Relaxed structures: Hg3STe2

In Hg3STe2, one S atom in 5 was replaced by N, Cl or As. All runs used one cell of 30 atoms, in which the atoms and the lattice relaxed.

Hg3STe2 (I-4m2), relaxed in PBEsol (Quantum ESPRESSO):
{"group": "I-4m2", "cell": {"a": 4.462, "c": 18.965}, "sites": [["Hg", "2a", 0, 0, 0], ["Hg", "4e", 0, 0, 0.3205], ["S", "2c", 0, 0.5, 0.25], ["Te", "4f", 0, 0.5, 0.5896]]}

Hg3STe2 (I-4m2), relaxed in rMS-RPBEl (VASP):
{"group": "I-4m2", "cell": {"a": 4.519, "c": 19.139}, "sites": [["Hg", "2a", 0, 0, 0], ["Hg", "4e", 0, 0, 0.3231], ["S", "2c", 0, 0.5, 0.25], ["Te", "4f", 0, 0.5, 0.5887]]}

Hg3STe2 (I-4m2), relaxed in BLYP (SIESTA):
{"group": "I-4m2", "cell": {"a": 4.611, "c": 19.154}, "sites": [["Hg", "2a", 0, 0, 0], ["Hg", "4e", 0, 0, 0.3199], ["S", "2c", 0, 0.5, 0.25], ["Te", "4f", 0, 0.5, 0.5902]]}

N substituting for S in Hg3STe2 (I-4m2), 1 in 5, relaxed in PBEsol (Quantum ESPRESSO):
30
Lattice="4.3916 8.7838 -0.0023 8.7809 -4.3908 -0.0044 6.591 2.1966 -9.4996" pbc="T T T"
Hg 10.945 2.186 -9.492
Hg 15.387 2.206 -9.495
Te 11.037 -0.008 -7.774
Te 15.341 0.004 -7.777
Te 11.01 4.384 -7.775
Te 15.308 4.397 -7.776
Te 10.984 8.784 -7.808
Hg 8.799 0.027 -6.06
Hg 8.774 8.768 -6.072
Hg 8.786 4.377 -6.048
Hg 13.19 0.345 -5.94
Hg 13.158 4.052 -5.931
N 13.181 2.196 -4.759
S 4.398 2.272 -4.822
S 13.169 6.512 -4.826
S 8.867 2.189 -4.681
S 8.713 6.591 -4.703
Hg 11.342 2.178 -3.562
Hg 6.274 6.602 -3.6
Hg 10.981 -2.2 -3.468
Hg 6.57 2.209 -3.449
Hg 11.004 6.575 -3.449
Te 2.182 -0.035 -1.74
Te 6.577 0 -1.707
Te 10.975 0.024 -1.739
Te 10.961 4.334 -1.742
Te 6.584 4.452 -1.743
Hg 8.764 -4.366 -0.025
Hg 4.395 4.365 -0.019
Hg 8.768 4.389 -0.008

N substituting for S in Hg3STe2 (I-4m2), 1 in 5, relaxed in BLYP (SIESTA):
30
Lattice="4.5612 9.1222 0.0009 9.1224 -4.5611 0.0003 6.8412 2.2799 -9.516" pbc="T T T"
Hg 15.936 -2.263 -9.504
Hg 11.424 6.815 -9.501
Te 11.46 -0.005 -7.774
Te 15.929 0.03 -7.776
Te 11.437 4.524 -7.774
Te 15.904 4.56 -7.773
Te 11.403 9.119 -7.772
Hg 9.151 -0.007 -6.06
Hg 9.122 4.558 -6.076
Hg 9.092 9.13 -6.064
Hg 13.695 0.317 -5.914
Hg 13.667 4.247 -5.907
N 13.686 2.28 -4.767
S 4.565 2.367 -4.808
S 13.679 6.754 -4.805
S 9.213 2.275 -4.714
S 9.035 6.845 -4.717
Hg 11.728 2.264 -3.612
Hg 6.524 6.848 -3.62
Hg 6.852 2.306 -3.465
Hg 11.394 6.812 -3.46
Hg 11.406 -2.284 -3.445
Te 2.244 -0.041 -1.752
Te 6.839 -0.001 -1.75
Te 11.399 4.5 -1.752
Te 6.838 4.617 -1.753
Te 11.435 0.032 -1.748
Hg 4.532 -0.026 -0.022
Hg 9.142 0.023 -0.021
Hg 9.117 4.559 -0.006

Cl substituting for S in Hg3STe2 (I-4m2), 1 in 5, relaxed in PBEsol (Quantum ESPRESSO):
30
Lattice="4.5133 9.0871 0.0368 9.0683 -4.5644 -0.0329 6.8029 2.217 -9.4093" pbc="T T T"
Hg 15.845 2.172 -9.415
Hg 11.363 11.258 -9.362
Hg 11.341 6.77 -9.328
Hg 15.893 6.789 -9.349
Te 15.892 -0.108 -7.784
Te 11.301 -0.037 -7.713
Te 11.285 4.436 -7.737
Te 15.897 4.457 -7.75
Te 11.295 9.027 -7.679
Hg 13.6 5.033 -6.334
Hg 13.623 -0.265 -6.181
Hg 9.037 0.015 -6.026
Hg 9.049 4.56 -6.013
Hg 9.045 9.113 -5.97
Cl 13.839 2.059 -4.762
S 4.481 2.216 -4.659
S 8.884 2.262 -4.746
S 9.099 6.795 -4.74
S 13.561 6.871 -4.635
Hg 11.302 -2.3 -3.379
Hg 11.269 6.803 -3.358
Hg 6.684 2.264 -3.314
Hg 7.053 6.742 -3.221
Hg 10.663 2.237 -3.002
Te 11.339 -0.074 -1.657
Te 2.264 -0.034 -1.714
Te 6.802 -0.042 -1.701
Te 11.334 4.55 -1.655
Te 6.797 4.49 -1.611
Hg 4.544 -0.032 -0.047

Cl substituting for S in Hg3STe2 (I-4m2), 1 in 5, relaxed in BLYP (SIESTA):
30
Lattice="4.689 9.3735 0.0496 9.3614 -4.6788 0.0227 6.986 2.3143 -9.4525" pbc="T T T"
Hg 16.311 2.291 -9.392
Hg 11.651 7.024 -9.39
Hg 16.361 7.058 -9.381
Hg 11.676 11.663 -9.391
Te 11.651 0.002 -7.705
Te 16.372 -0.041 -7.706
Te 11.674 4.643 -7.704
Te 16.418 4.664 -7.723
Te 11.69 9.339 -7.687
Hg 14.047 5.059 -6.204
Hg 14.009 -0.203 -6.114
Hg 9.307 -0.003 -6.007
Hg 9.329 4.73 -6.013
Hg 9.347 9.373 -5.994
S 9.215 2.349 -4.762
S 4.653 2.284 -4.683
Cl 14.118 2.266 -4.694
S 9.389 7.031 -4.708
S 14.048 7.095 -4.593
Hg 11.683 -2.359 -3.356
Hg 6.945 2.34 -3.357
Hg 7.187 6.997 -3.268
Hg 11.661 7.056 -3.348
Hg 11.155 2.337 -3.069
Te 2.335 -0.026 -1.696
Te 7.029 -0.002 -1.678
Te 11.708 -0.04 -1.639
Te 7.022 4.652 -1.642
Te 11.715 4.715 -1.643
Hg 4.689 0.021 0.005

As substituting for S in Hg3STe2 (I-4m2), 1 in 5, spin-polarized, relaxed in PBEsol (Quantum ESPRESSO):
{"group": "I-4", "cell": {"a": 9.989, "c": 18.967}, "sites": [["As", "2d", 0, 0.5, 0.75], ["Hg", "2a", 0, 0, 0], ["Hg", "4e", 0, 0, 0.324], ["Hg", "8g", 0.0959, 0.6991, 0.5037], ["Hg", "8g", 0.1013, 0.7036, 0.8156], ["Hg", "8g", 0.1061, 0.6972, 0.1781], ["S", "8g", 0.0931, 0.2002, 0.2496], ["Te", "4f", 0, 0.5, 0.0886], ["Te", "8g", 0.0979, 0.2, 0.9104], ["Te", "8g", 0.1076, 0.2001, 0.5892]]}

As substituting for S in Hg3STe2 (I-4m2), 1 in 5, spin-polarized, relaxed in r2SCAN (VASP):
{"group": "I-4", "cell": {"a": 10.084, "c": 19.076}, "sites": [["As", "2a", 0, 0, 0], ["Hg", "2c", 0, 0.5, 0.25], ["Hg", "4f", 0, 0.5, 0.5749], ["Hg", "8g", 0.0959, 0.1991, 0.7538], ["Hg", "8g", 0.1008, 0.2027, 0.0652], ["Hg", "8g", 0.1066, 0.1971, 0.4273], ["S", "8g", 0.0932, 0.7002, 0.4995], ["Te", "4e", 0, 0, 0.3385], ["Te", "8g", 0.0978, 0.7, 0.1605], ["Te", "8g", 0.1075, 0.7003, 0.8391]]}

As substituting for S in Hg3STe2 (I-4m2), 1 in 5, spin-polarized, relaxed in rMS-RPBEl (VASP):
{"group": "I-4", "cell": {"a": 10.11, "c": 19.137}, "sites": [["As", "2d", 0, 0.5, 0.75], ["Hg", "2a", 0, 0, 0], ["Hg", "4e", 0, 0, 0.3268], ["Hg", "8g", 0.0972, 0.6996, 0.5031], ["Hg", "8g", 0.1001, 0.7012, 0.8168], ["Hg", "8g", 0.1064, 0.6974, 0.1753], ["S", "8g", 0.0945, 0.2001, 0.2495], ["Te", "4f", 0, 0.5, 0.0878], ["Te", "8g", 0.0976, 0.2002, 0.9113], ["Te", "8g", 0.1061, 0.201, 0.5884]]}

As substituting for S in Hg3STe2 (I-4m2), 1 in 5, spin-polarized, relaxed in BLYP (SIESTA):
{"group": "I-4", "cell": {"a": 10.323, "c": 19.197}, "sites": [["As", "2d", 0, 0.5, 0.75], ["Hg", "2a", 0, 0, 0], ["Hg", "4e", 0, 0, 0.3216], ["Hg", "8g", 0.0972, 0.6988, 0.5022], ["Hg", "8g", 0.1012, 0.7018, 0.8164], ["Hg", "8g", 0.1058, 0.6978, 0.1791], ["S", "8g", 0.0941, 0.2003, 0.249], ["Te", "4f", 0, 0.5, 0.0897], ["Te", "8g", 0.0992, 0.1998, 0.9102], ["Te", "8g", 0.1044, 0.199, 0.5896]]}
